Relaxed structures: Hf2AuAl3

Biaxial strain was applied to Hf2AuAl3 in the (11-20) plane. Positive strain is tensile. Indices refer to the conventional cell of the ordered crystal (R-3m). On the cubic axes of the simpler crystal in which Al and Au aren't told apart, (11-20) is of the type {110}. The atoms and the rest of the lattice relaxed, so that the only stress is the imposed one.

Hf2AuAl3 (R-3m), relaxed in vdW-DF-cx (SIESTA):
{"group": "R-3m", "cell": {"a": 5.306, "c": 12.763}, "sites": [["Al", "9d", 0, 0.5, 0.5], ["Au", "3a", 0, 0, 0], ["Hf", "6c", 0, 0, 0.3769]]}

Hf2AuAl3 (R-3m), -1.2% biaxial strain in the (11-20) plane, relaxed in LDA (VASP):
{"group": "C2/m", "cell": {"a": 8.811, "b": 5.282, "c": 5.11, "beta": 124.35}, "sites": [["Al", "2c", 0, 0, 0.5], ["Al", "4e", 0.25, 0.25, 0], ["Au", "2a", 0, 0, 0], ["Hf", "4i", 0.1228, 0.5, 0.3759]]}

Hf2AuAl3 (R-3m), -1.2% biaxial strain in the (11-20) plane, relaxed in vdW-DF-cx (SIESTA):
{"group": "C2/m", "cell": {"a": 8.935, "b": 5.346, "c": 5.18, "beta": 124.44}, "sites": [["Al", "2c", 0, 0, 0.5], ["Al", "4e", 0.25, 0.25, 0], ["Au", "2a", 0, 0, 0], ["Hf", "4i", 0.1228, 0.5, 0.376]]}

Hf2AuAl3 (R-3m), +1.2% biaxial strain in the (11-20) plane, relaxed in LDA (VASP):
{"group": "C2/m", "cell": {"a": 9.025, "b": 5.204, "c": 5.234, "beta": 124.35}, "sites": [["Al", "2c", 0, 0, 0.5], ["Al", "4e", 0.25, 0.25, 0], ["Au", "2a", 0, 0, 0], ["Hf", "4i", 0.1234, 0.5, 0.3778]]}

Hf2AuAl3 (R-3m), +1.2% biaxial strain in the (11-20) plane, relaxed in vdW-DF-cx (SIESTA):
{"group": "C2/m", "cell": {"a": 9.152, "b": 5.268, "c": 5.305, "beta": 124.44}, "sites": [["Al", "2c", 0, 0, 0.5], ["Al", "4e", 0.25, 0.25, 0], ["Au", "2a", 0, 0, 0], ["Hf", "4i", 0.1233, 0.5, 0.3779]]}

Hf2AuAl3 (R-3m), +2.4% biaxial strain in the (11-20) plane, relaxed in LDA (VASP):
{"group": "C2/m", "cell": {"a": 9.132, "b": 5.168, "c": 5.297, "beta": 124.35}, "sites": [["Al", "2c", 0, 0, 0.5], ["Al", "4e", 0.25, 0.25, 0], ["Au", "2a", 0, 0, 0], ["Hf", "4i", 0.1236, 0.5, 0.3787]]}

Hf2AuAl3 (R-3m), +2.4% biaxial strain in the (11-20) plane, relaxed in vdW-DF-cx (SIESTA):
{"group": "C2/m", "cell": {"a": 9.26, "b": 5.233, "c": 5.368, "beta": 124.44}, "sites": [["Al", "2c", 0, 0, 0.5], ["Al", "4e", 0.25, 0.25, 0], ["Au", "2a", 0, 0, 0], ["Hf", "4i", 0.1236, 0.5, 0.3788]]}

Hf2AuAl3 (R-3m), +2.4% biaxial strain in the (11-20) plane, other dimensions held, relaxed in LDA (VASP):
{"group": "C2/m", "cell": {"a": 9.132, "b": 5.242, "c": 5.297, "beta": 124.35}, "sites": [["Al", "2c", 0, 0, 0.5], ["Al", "4e", 0.25, 0.25, 0], ["Au", "2a", 0, 0, 0], ["Hf", "4i", 0.1233, 0.5, 0.3781]]}

Hf2AuAl3 (R-3m), +2.4% biaxial strain in the (11-20) plane, other dimensions held, relaxed in vdW-DF-cx (SIESTA):
{"group": "C2/m", "cell": {"a": 9.26, "b": 5.306, "c": 5.368, "beta": 124.44}, "sites": [["Al", "2c", 0, 0, 0.5], ["Al", "4e", 0.25, 0.25, 0], ["Au", "2a", 0, 0, 0], ["Hf", "4i", 0.1233, 0.5, 0.3782]]}
